Relaxed structures: Ga3PSb2

Hydrostatic pressure was applied to Ga3PSb2. The atoms and the lattice relaxed at each pressure.

Ga3PSb2 (I-4m2), relaxed in r2SCAN (VASP):
{"group": "I-4m2", "cell": {"a": 4.179, "c": 17.705}, "sites": [["Ga", "2a", 0, 0, 0], ["Ga", "4e", 0, 0, 0.3222], ["P", "2d", 0, 0.5, 0.75], ["Sb", "4f", 0, 0.5, 0.0888]]}

Ga3PSb2 (I-4m2), relaxed in rMS-RPBEl (VASP):
{"group": "I-4m2", "cell": {"a": 4.205, "c": 17.794}, "sites": [["Ga", "2a", 0, 0, 0], ["Ga", "4e", 0, 0, 0.3225], ["P", "2d", 0, 0.5, 0.75], ["Sb", "4f", 0, 0.5, 0.0885]]}

Ga3PSb2 (I-4m2), at 0.5 GPa, relaxed in r2SCAN (VASP):
{"group": "I-4m2", "cell": {"a": 4.168, "c": 17.66}, "sites": [["Ga", "2a", 0, 0, 0], ["Ga", "4e", 0, 0, 0.3221], ["P", "2d", 0, 0.5, 0.75], ["Sb", "4f", 0, 0.5, 0.0888]]}

Ga3PSb2 (I-4m2), at 0.5 GPa, relaxed in PBEsol (VASP):
{"group": "I-4m2", "cell": {"a": 4.156, "c": 17.577}, "sites": [["Ga", "2a", 0, 0, 0], ["Ga", "4e", 0, 0, 0.3218], ["P", "2d", 0, 0.5, 0.75], ["Sb", "4f", 0, 0.5, 0.0889]]}

Ga3PSb2 (I-4m2), at 0.5 GPa, relaxed in rMS-RPBEl (VASP):
{"group": "I-4m2", "cell": {"a": 4.193, "c": 17.738}, "sites": [["Ga", "2a", 0, 0, 0], ["Ga", "4e", 0, 0, 0.3226], ["P", "2d", 0, 0.5, 0.75], ["Sb", "4f", 0, 0.5, 0.0885]]}

Ga3PSb2 (I-4m2), at 1 GPa, relaxed in r2SCAN (VASP):
{"group": "I-4m2", "cell": {"a": 4.157, "c": 17.613}, "sites": [["Ga", "2a", 0, 0, 0], ["Ga", "4e", 0, 0, 0.322], ["P", "2d", 0, 0.5, 0.75], ["Sb", "4f", 0, 0.5, 0.0888]]}

Ga3PSb2 (I-4m2), at 1 GPa, relaxed in PBEsol (VASP):
{"group": "I-4m2", "cell": {"a": 4.145, "c": 17.532}, "sites": [["Ga", "2a", 0, 0, 0], ["Ga", "4e", 0, 0, 0.3217], ["P", "2d", 0, 0.5, 0.75], ["Sb", "4f", 0, 0.5, 0.0889]]}

Ga3PSb2 (I-4m2), at 1.5 GPa, relaxed in r2SCAN (VASP):
{"group": "I-4m2", "cell": {"a": 4.147, "c": 17.569}, "sites": [["Ga", "2a", 0, 0, 0], ["Ga", "4e", 0, 0, 0.322], ["P", "2d", 0, 0.5, 0.75], ["Sb", "4f", 0, 0.5, 0.0888]]}

Ga3PSb2 (I-4m2), at 1.5 GPa, relaxed in PBEsol (VASP):
{"group": "I-4m2", "cell": {"a": 4.134, "c": 17.49}, "sites": [["Ga", "2a", 0, 0, 0], ["Ga", "4e", 0, 0, 0.3217], ["P", "2d", 0, 0.5, 0.75], ["Sb", "4f", 0, 0.5, 0.0889]]}

Ga3PSb2 (I-4m2), at 1.5 GPa, relaxed in rMS-RPBEl (VASP):
{"group": "I-4m2", "cell": {"a": 4.166, "c": 17.696}, "sites": [["Ga", "2a", 0, 0, 0], ["Ga", "4e", 0, 0, 0.3227], ["P", "2d", 0, 0.5, 0.75], ["Sb", "4f", 0, 0.5, 0.0884]]}
